Relaxed structures: PbZrO3

The crystal structure of PbZrO3 was changed from Pnma to Amm2 or Pm-3m. The composition was held, and the atoms and the lattice relaxed within each structure's symmetry.

PbZrO3 (Pnma), unstable to distortion according to a learned potential, relaxed in PBE (VASP):
{"group": "Pnma", "cell": {"a": 5.899, "b": 8.319, "c": 5.875}, "sites": [["O", "4c", 0.0111, 0.75, 0.0689], ["O", "8d", 0.2166, 0.5362, 0.7161], ["Pb", "4c", 0.0184, 0.25, 0.4941], ["Zr", "4a", 0, 0, 0]]}
